Relaxed structures: Cd5STe4

In Cd5STe4, a fraction x of the Te atoms was replaced by Se. Every composition used one cell of 10 atoms with 4 of these sites, and the atoms and the lattice relaxed.

Cd5STe4 (I-4), relaxed in BEEF-vdW (VASP):
{"group": "I-4", "cell": {"a": 10.327, "c": 6.535}, "sites": [["Cd", "2b", 0, 0, 0.5], ["Cd", "8g", 0.0932, 0.3126, 0.023], ["S", "2c", 0, 0.5, 0.25], ["Te", "8g", 0.1008, 0.7945, 0.7508]]}

Cd5STe4 (I-4), relaxed in HISS (our DFT code):
{"group": "I-4", "cell": {"a": 10.095, "c": 6.389}, "sites": [["Cd", "2b", 0, 0, 0.5], ["Cd", "8g", 0.0928, 0.3127, 0.0229], ["S", "2c", 0, 0.5, 0.25], ["Te", "8g", 0.101, 0.7946, 0.7507]]}

Cd5STe3Se (P1), relaxed in PBEsol (our DFT code):
10
Lattice="-3.1361 -7.0126 -0.0011 -3.1371 7.0131 0.001 3.1366 -0.0013 -6.999" pbc="T T T"
Cd -0.099 -0.091 -6.978
Se -1.571 -2.16 -6.268
Cd 0.066 -4.091 -5.476
Te 1.568 0.714 -4.883
Cd -3.189 -1.558 -4.247
S -1.566 3.541 -3.517
Cd -0.154 1.548 -2.84
Te -1.559 -0.759 -2.12
Cd -2.906 4.19 -1.456
Te -4.705 2.169 -0.71

Cd5STe3Se (P1), relaxed in r2SCAN (our DFT code):
10
Lattice="-3.1659 -7.0825 0.0009 -3.1669 7.0829 -0.001 3.1663 0.0007 -7.0716" pbc="T T T"
Cd -0.1 -0.091 -7.05
Se -1.585 -2.179 -6.334
Cd 0.064 -4.128 -5.531
Te 1.583 0.721 -4.934
Cd -3.218 -1.574 -4.294
S -1.581 3.577 -3.554
Cd -0.154 1.563 -2.869
Te -1.575 -0.766 -2.144
Cd -2.934 4.233 -1.471
Te -4.75 2.191 -0.715

Cd5STe3Se (P1), relaxed in BEEF-vdW (VASP):
10
Lattice="-3.2246 -7.212 -0.0003 -3.2258 7.2126 0.0004 3.2254 -0.0006 -7.2003" pbc="T T T"
Cd -0.098 -0.09 -7.178
Se -1.615 -2.218 -6.449
Cd 0.067 -4.208 -5.637
Te 1.613 0.734 -5.023
Cd -3.279 -1.6 -4.364
S -1.611 3.64 -3.617
Cd -0.154 1.589 -2.923
Te -1.604 -0.778 -2.181
Cd -2.995 4.308 -1.498
Te -4.839 2.228 -0.729

Cd5STe2Se2 (P1), relaxed in PBEsol (our DFT code):
10
Lattice="-3.0957 -6.9138 0.0018 -3.0972 6.9144 -0.0011 3.0972 0.0011 -6.917" pbc="T T T"
Cd -0.004 -0.068 -6.811
Se -1.555 -2.103 -6.163
Cd -0.026 -4.117 -5.395
Se 1.545 0.705 -4.821
Cd -3.236 -1.451 -4.214
S -1.551 3.472 -3.51
Cd -0.067 1.51 -2.888
Te -1.539 -0.726 -2.114
Cd -2.855 4.131 -1.441
Te -4.642 2.114 -0.682

Cd5STe2Se2 (P1), relaxed in r2SCAN (our DFT code):
10
Lattice="-3.1239 -6.9823 0 -3.1255 6.983 0.0006 3.1254 -0.0006 -6.9828" pbc="T T T"
Cd -0.004 -0.072 -6.875
Se -1.568 -2.126 -6.223
Cd -0.029 -4.16 -5.445
Se 1.559 0.71 -4.868
Cd -3.265 -1.466 -4.259
S -1.565 3.507 -3.542
Cd -0.065 1.525 -2.916
Te -1.554 -0.733 -2.137
Cd -2.882 4.173 -1.452
Te -4.685 2.134 -0.686

Cd5STe2Se2 (P1), relaxed in BEEF-vdW (VASP):
10
Lattice="-3.182 -7.1102 0.0005 -3.1838 7.111 0.0002 3.1837 -0.0002 -7.1133" pbc="T T T"
Cd -0.004 -0.068 -7.006
Se -1.598 -2.164 -6.341
Cd -0.024 -4.234 -5.553
Se 1.589 0.723 -4.958
Cd -3.322 -1.494 -4.33
S -1.594 3.57 -3.607
Cd -0.068 1.549 -2.968
Te -1.583 -0.745 -2.174
Cd -2.943 4.248 -1.482
Te -4.773 2.172 -0.702

Cd5STe2Se2 (P1), relaxed in HISS (our DFT code):
10
Lattice="-3.1108 -6.949 0.0009 -3.1125 6.9498 -0.0003 3.1124 0.0002 -6.9523" pbc="T T T"
Cd -0.004 -0.069 -6.845
Se -1.56 -2.116 -6.199
Cd -0.027 -4.139 -5.421
Se 1.552 0.706 -4.846
Cd -3.248 -1.46 -4.24
S -1.558 3.491 -3.525
Cd -0.064 1.517 -2.903
Te -1.549 -0.727 -2.126
Cd -2.876 4.154 -1.447
Te -4.666 2.123 -0.683

Cd5STeSe3 (P1), relaxed in PBEsol (our DFT code):
10
Lattice="-3.0564 -6.8295 -0.0022 -3.0564 6.8295 0.0013 3.0554 -0.0018 -6.822" pbc="T T T"
Se -1.524 -2.093 -6.155
Cd 0.151 -4 -5.415
Te 1.53 0.695 -4.761
Cd -3.027 -1.507 -4.064
S -1.523 3.434 -3.38
Cd -0.146 1.435 -2.662
Se -1.531 -0.723 -2.043
Cd -3 4.084 -1.42
Se -4.593 2.097 -0.717
Cd -3.152 -0.015 -0.085

Cd5STeSe3 (P1), relaxed in r2SCAN (our DFT code):
10
Lattice="-3.0833 -6.8921 -0.0014 -3.0833 6.8921 0.0005 3.0824 -0.0009 -6.8859" pbc="T T T"
Se -1.538 -2.11 -6.215
Cd 0.151 -4.035 -5.467
Te 1.543 0.701 -4.805
Cd -3.051 -1.521 -4.102
S -1.536 3.465 -3.411
Cd -0.147 1.447 -2.683
Se -1.544 -0.73 -2.063
Cd -3.028 4.123 -1.433
Se -4.632 2.117 -0.722
Cd -3.181 -0.015 -0.088

Cd5STeSe3 (P1), relaxed in BEEF-vdW (VASP):
10
Lattice="-3.141 -7.0204 -0.0018 -3.1417 7.0207 0.0006 3.14 -0.0013 -7.0133" pbc="T T T"
Se -1.567 -2.15 -6.328
Cd 0.151 -4.116 -5.567
Te 1.571 0.714 -4.893
Cd -3.114 -1.546 -4.178
S -1.566 3.529 -3.476
Cd -0.147 1.477 -2.738
Se -1.573 -0.742 -2.103
Cd -3.084 4.2 -1.461
Se -4.718 2.156 -0.735
Cd -3.236 -0.016 -0.085

Cd5SSe4 (I-4), relaxed in BEEF-vdW (VASP):
{"group": "I-4", "cell": {"a": 9.794, "c": 6.196}, "sites": [["Cd", "2b", 0, 0, 0.5], ["Cd", "8g", 0.0967, 0.3051, 0.0095], ["S", "2c", 0, 0.5, 0.25], ["Se", "8g", 0.1006, 0.7977, 0.75]]}

Cd5SSe4 (I-4), relaxed in HISS (our DFT code):
{"group": "I-4", "cell": {"a": 9.574, "c": 6.056}, "sites": [["Cd", "2b", 0, 0, 0.5], ["Cd", "8g", 0.0969, 0.305, 0.0093], ["S", "2c", 0, 0.5, 0.25], ["Se", "8g", 0.1005, 0.7978, 0.7501]]}
